Relaxed structures: CaAu2In2

In CaAu2In2, one In atom in 12 (5-fold site) was replaced by Cd or Tl. All runs used one cell of 30 atoms, in which the atoms and the lattice relaxed.

CaAu2In2 (P-1), relaxed in r2SCAN:
{"group": "P-1", "cell": {"a": 4.81, "b": 5.34, "c": 9.434, "alpha": 75.97, "beta": 89.84, "gamma": 89.75}, "sites": [["Au", "2i", 0.2503, 0.6736, 0.4908], ["Au", "2i", 0.2507, 0.1157, 0.1043], ["Ca", "2i", 0.249, 0.1848, 0.7352], ["In", "2i", 0.2495, 0.6457, 0.0401], ["In", "2i", 0.2505, 0.2194, 0.3759]]}

CaAu2In2 (P-1), relaxed in PBEsol:
{"group": "P-1", "cell": {"a": 4.779, "b": 5.33, "c": 9.275, "alpha": 75.45, "beta": 89.81, "gamma": 89.72}, "sites": [["Au", "2i", 0.2501, 0.6728, 0.4862], ["Au", "2i", 0.2507, 0.1126, 0.1004], ["Ca", "2i", 0.2492, 0.1847, 0.736], ["In", "2i", 0.2495, 0.6408, 0.0427], ["In", "2i", 0.2509, 0.2179, 0.3757]]}

CaAu2In2 (P-1), relaxed in HSE06:
{"group": "P-1", "cell": {"a": 4.837, "b": 5.376, "c": 9.35, "alpha": 75.8, "beta": 89.8, "gamma": 89.62}, "sites": [["Au", "2i", 0.2501, 0.6702, 0.486], ["Au", "2i", 0.2507, 0.1098, 0.099], ["Ca", "2i", 0.2491, 0.1844, 0.7361], ["In", "2i", 0.2495, 0.6355, 0.0444], ["In", "2i", 0.251, 0.2139, 0.3767]]}

Cd substituting for In (5-fold site) in CaAu2In2 (P-1), 1 in 12, relaxed in r2SCAN:
30
Lattice="5.363 -4.8245 0.036 -2.9401 -0.0031 -9.0859 5.3481 9.6323 0.0458" pbc="T T T"
In -1.133 1.204 -8.64
In 4.223 1.174 -8.63
In 4.223 6.025 -8.633
Au 1.553 -3.615 -8.14
Au 1.553 1.205 -8.143
Au 1.547 6.009 -8.128
Ca 2.786 3.613 -6.658
Ca 2.676 -1.207 -6.608
Ca 2.734 8.422 -6.636
In 0.363 1.206 -5.633
In 5.705 1.187 -5.607
In 5.706 6.017 -5.593
Au 3.014 -3.623 -4.647
Au 3.014 1.216 -4.648
Au 2.985 6.008 -4.586
Au 4.765 -1.218 -4.401
Au 4.802 3.613 -4.387
Au 4.8 8.419 -4.416
Cd 2.103 -1.201 -3.362
In 2.07 3.594 -3.401
In 7.463 3.612 -3.351
Ca 5.015 -3.638 -2.366
Ca 5.023 1.186 -2.369
Ca 5.029 6.038 -2.349
Au 6.211 -1.228 -0.871
Au 6.208 3.605 -0.889
Au 6.181 8.437 -0.84
In 3.527 -1.201 -0.429
In 3.539 3.608 -0.383
In 8.882 3.601 -0.317

Cd substituting for In (5-fold site) in CaAu2In2 (P-1), 1 in 12, relaxed in PBEsol:
30
Lattice="5.3509 -4.7906 0.0254 -2.9178 -0.0044 -8.9173 5.335 9.5636 0.0375" pbc="T T T"
In 4.248 1.165 -8.454
In 4.245 5.983 -8.458
In -1.096 1.191 -8.45
Au 1.586 -3.587 -8.037
Au 1.587 1.192 -8.039
Au 1.58 5.962 -8.019
Ca 2.679 -1.199 -6.499
Ca 2.783 3.583 -6.543
Ca 2.729 8.361 -6.523
In 0.381 1.197 -5.536
In 5.711 1.179 -5.518
In 5.71 5.977 -5.507
Au 3.03 -3.599 -4.605
Au 3.029 1.202 -4.597
Au 3.002 5.964 -4.547
Au 4.744 -1.209 -4.29
Au 4.779 3.587 -4.271
Au 4.776 8.361 -4.3
Cd 2.083 -1.198 -3.311
In 2.056 3.569 -3.337
In 7.438 3.583 -3.301
Ca 5.02 -3.612 -2.333
Ca 5.027 1.177 -2.33
Ca 5.032 5.997 -2.313
Au 6.177 -1.221 -0.821
Au 6.175 3.58 -0.845
Au 6.148 8.378 -0.801
In 3.501 -1.191 -0.47
In 3.514 3.581 -0.411
In 8.846 3.576 -0.349

Cd substituting for In (5-fold site) in CaAu2In2 (P-1), 1 in 12, relaxed in HSE06:
30
Lattice="5.3937 -4.8588 0.0362 -2.9542 0.0009 -9.0198 5.3692 9.6902 0.0427" pbc="T T T"
In -1.097 1.212 -8.531
In 4.288 1.184 -8.531
In 4.283 6.067 -8.531
Au 1.604 -3.64 -8.116
Au 1.603 1.215 -8.127
Au 1.592 6.044 -8.11
Ca 2.703 -1.214 -6.578
Ca 2.8 3.637 -6.616
Ca 2.741 8.471 -6.6
In 0.4 1.205 -5.577
In 5.763 1.197 -5.556
In 5.762 6.059 -5.535
Au 3.071 -3.649 -4.681
Au 3.068 1.221 -4.672
Au 3.026 6.046 -4.605
Au 4.773 -1.23 -4.329
Au 4.788 3.64 -4.297
Au 4.779 8.47 -4.332
Cd 2.082 -1.214 -3.357
In 2.05 3.614 -3.386
In 7.463 3.636 -3.344
Ca 5.03 -3.66 -2.34
Ca 5.047 1.187 -2.345
Ca 5.041 6.078 -2.32
Au 6.203 -1.241 -0.818
Au 6.198 3.628 -0.846
Au 6.169 8.492 -0.796
In 3.503 -1.21 -0.466
In 3.513 3.624 -0.419
In 8.886 3.619 -0.351

Tl substituting for In (5-fold site) in CaAu2In2 (P-1), 1 in 12, relaxed in r2SCAN:
30
Lattice="5.3644 -4.8265 0.0517 -2.9644 0.0002 -9.193 5.3292 9.6136 0.0628" pbc="T T T"
In -1.168 1.216 -8.751
In 4.172 1.179 -8.748
In 4.166 5.985 -8.704
Au 1.524 -3.613 -8.211
Au 1.519 1.205 -8.213
Au 1.485 6.003 -8.224
Ca 2.699 -1.205 -6.666
Ca 2.698 3.619 -6.692
Ca 2.655 8.398 -6.695
In 0.342 1.184 -5.725
In 5.68 1.199 -5.678
In 5.661 5.999 -5.665
Au 3.009 -3.659 -4.694
Au 3.002 1.24 -4.688
Au 2.948 6.003 -4.588
Au 4.862 -1.228 -4.522
Au 4.796 3.614 -4.456
Au 4.742 8.388 -4.521
Tl 2.113 -1.211 -3.357
In 2.1 3.593 -3.389
In 7.431 3.592 -3.347
Ca 5.019 -3.651 -2.392
Ca 5.008 1.17 -2.397
Ca 5.021 6.033 -2.372
Au 6.195 -1.238 -0.89
Au 6.178 3.591 -0.889
Au 6.165 8.416 -0.738
In 3.519 3.604 -0.36
In 3.543 -1.209 -0.302
In 8.852 3.593 -0.303

Tl substituting for In (5-fold site) in CaAu2In2 (P-1), 1 in 12, relaxed in PBEsol:
30
Lattice="5.3523 -4.792 0.0353 -2.935 -0.0038 -9.0116 5.3234 9.552 0.0505" pbc="T T T"
In -1.124 1.204 -8.557
In 4.207 1.167 -8.575
In 4.204 5.948 -8.537
Au 1.565 -3.596 -8.093
Au 1.562 1.199 -8.087
Au 1.533 5.959 -8.102
Ca 2.722 -1.199 -6.564
Ca 2.743 3.594 -6.59
Ca 2.679 8.336 -6.579
In 0.37 1.187 -5.608
In 5.703 1.186 -5.581
In 5.679 5.961 -5.57
Au 3.025 -3.631 -4.664
Au 3.029 1.225 -4.657
Au 2.981 5.959 -4.563
Au 4.827 -1.216 -4.389
Au 4.735 8.34 -4.396
Au 4.786 3.588 -4.329
Tl 2.095 -1.201 -3.306
In 2.087 3.564 -3.341
In 7.42 3.566 -3.305
Ca 4.985 -3.62 -2.347
Ca 4.984 1.164 -2.349
Ca 5.012 5.997 -2.33
Au 6.167 -1.228 -0.861
Au 6.151 3.57 -0.859
Au 6.142 8.368 -0.716
In 3.5 3.581 -0.378
In 3.519 -1.197 -0.321
In 8.824 3.568 -0.334

Tl substituting for In (5-fold site) in CaAu2In2 (P-1), 1 in 12, relaxed in HSE06:
30
Lattice="5.3968 -4.8586 0.0546 -2.9879 0.0005 -9.1163 5.3554 9.6709 0.0671" pbc="T T T"
In -1.139 1.218 -8.64
In 4.236 1.183 -8.627
In 4.225 6.026 -8.599
Au 1.57 -3.639 -8.182
Au 1.564 1.213 -8.184
Au 1.533 6.036 -8.189
Ca 2.714 -1.215 -6.625
Ca 2.727 3.639 -6.648
Ca 2.666 8.446 -6.643
In 0.366 1.199 -5.663
In 5.735 1.198 -5.611
In 5.712 6.035 -5.6
Au 3.049 -3.681 -4.702
Au 3.042 1.243 -4.69
Au 2.988 6.036 -4.599
Au 4.841 -1.237 -4.428
Au 4.787 3.633 -4.36
Au 4.736 8.442 -4.429
In 2.07 3.611 -3.374
Tl 2.088 -1.218 -3.347
In 7.44 3.609 -3.327
Ca 5.028 -3.67 -2.357
Ca 5.025 1.174 -2.358
Ca 5.038 6.066 -2.338
Au 6.196 -1.248 -0.829
Au 6.177 3.61 -0.834
Au 6.161 8.469 -0.704
In 3.501 3.625 -0.382
In 3.522 -1.216 -0.327
In 8.867 3.608 -0.321
